Crystal record: Co2Cu4AgMg (Pmm2)

This crystal was built from Co2Cu5Al (Pmm2; itself made from Cu by substitution) by replacing 20% of the Cu by Ag in an ordered pattern, then replacing Al by Mg.

VASP relaxed the cell in PBEsol, with PBE PAW potentials (Mg, Co, Cu, Ag), a 500 eV cutoff, Gaussian smearing of 0.1 eV. That geometry also served for r2SCAN (VASP). A copy was also relaxed with the machine-learned potential MACE-MPA-0.

Computing times, on virtual CPUs of a shared Intel Xeon server
Method | k-points | One run
PBEsol (VASP) | 14×11×4 | not given
r2SCAN (VASP) | 14×11×4 | not given
MACE-MPA-0 | n/a | under 1 s on 1 CPU
PBEsol+DMFT (w2dynamics) | 14×10×4 | 6 min on 16 CPUs
One run is the wall time to compute the 8-atom cell from scratch, at fixed geometry with those k-points, plus any analysis of its bands, orbitals and charges, which differs between methods. DMFT's k-points and times are for primitive cells, which can have fewer atoms, and one run covers its bands and all the iterations of its loop.

A machine-learned potential finds that this structure, once disturbed, distorts and gains at least 33 meV per atom. The density of states is a broadened average over interpolated bands, and can be 20% or more from the value at the Fermi level itself. The spins were started parallel, and another order may lie lower.

The crystal is orthorhombic (Pmm2). Its primitive cell in POSCAR format:
Co2Cu4AgMg
1.0
2.6294 0 0
0 3.5357 0
0 0 10.7893
Mg Co Ag Cu
1 2 1 4
Direct
0.5 0.5 0.3802
0 0 0.5179
0.5 0.5 0.1329
0 0 0.9951
0.5 0.5 0.8597
0 0 0.7452
0.5 0.5 0.628
0 0 0.241

Property | PBEsol | MACE-MPA-0 | r2SCAN
Formation energy (eV/atom) | 0.204 | 0.188 | n/a
Spin moment per atom (μB) | 0.33 | n/a | 0.41
Volume per atom (Å³) | 12.54 | 13.26 | n/a
Bulk modulus (GPa) | n/a | 113 | n/a
Density of states at E_F (states/eV per atom) | 0.88 | n/a | 0.40

It has no band gap in PBEsol, and the states at the Fermi level are mainly Co d. The force field EAM has no result, as it relaxes the crystal to another structure. Dynamical mean-field theory (PBEsol+DMFT in w2dynamics; U = 7.3 eV and J = 0.88 eV on Co d) describes the paramagnet at 600 K. Such results depend on U and J. The paramagnet is a metal whose quasiparticles are damped, so its mass enhancement is rough. It has a mass enhancement of 3.2 and unscreened d moments of up to 1.3 μB.

At 0 K, MACE-MPA-0 finds it unstable, with imaginary vibration in a supercell of 64 atoms (down to 100i cm⁻¹). In PBEsol it is unstable against its elements.